Relaxed structures: BaHF

In BaHF, every Ba atom was replaced by Zn, Sr, Cd or Pb. Each began in the structure of BaHF, and the atoms and the lattice relaxed within its symmetry.

ZnHF (F-43m), unstable to distortion according to a learned potential, relaxed in PBEsol (Quantum ESPRESSO):
{"group": "F-43m", "cell": {"a": 4.879}, "sites": [["F", "4c", 0.25, 0.25, 0.25], ["H", "4d", 0.25, 0.25, 0.75], ["Zn", "4a", 0, 0, 0]]}

CdHF (F-43m), unstable to distortion according to a learned potential, relaxed in PBEsol (Quantum ESPRESSO):
{"group": "F-43m", "cell": {"a": 5.295}, "sites": [["Cd", "4a", 0, 0, 0], ["F", "4c", 0.25, 0.25, 0.25], ["H", "4d", 0.25, 0.25, 0.75]]}

PbHF (F-43m), unstable to distortion according to a learned potential, relaxed in PBEsol (Quantum ESPRESSO):
{"group": "F-43m", "cell": {"a": 5.795}, "sites": [["F", "4c", 0.25, 0.25, 0.25], ["H", "4d", 0.25, 0.25, 0.75], ["Pb", "4a", 0, 0, 0]]}

SrHF (F-43m), held on the lattice of BaHF, relaxed in PBEsol (Quantum ESPRESSO):
{"group": "F-43m", "cell": {"a": 6.189}, "sites": [["F", "4c", 0.25, 0.25, 0.25], ["H", "4d", 0.25, 0.25, 0.75], ["Sr", "4a", 0, 0, 0]]}
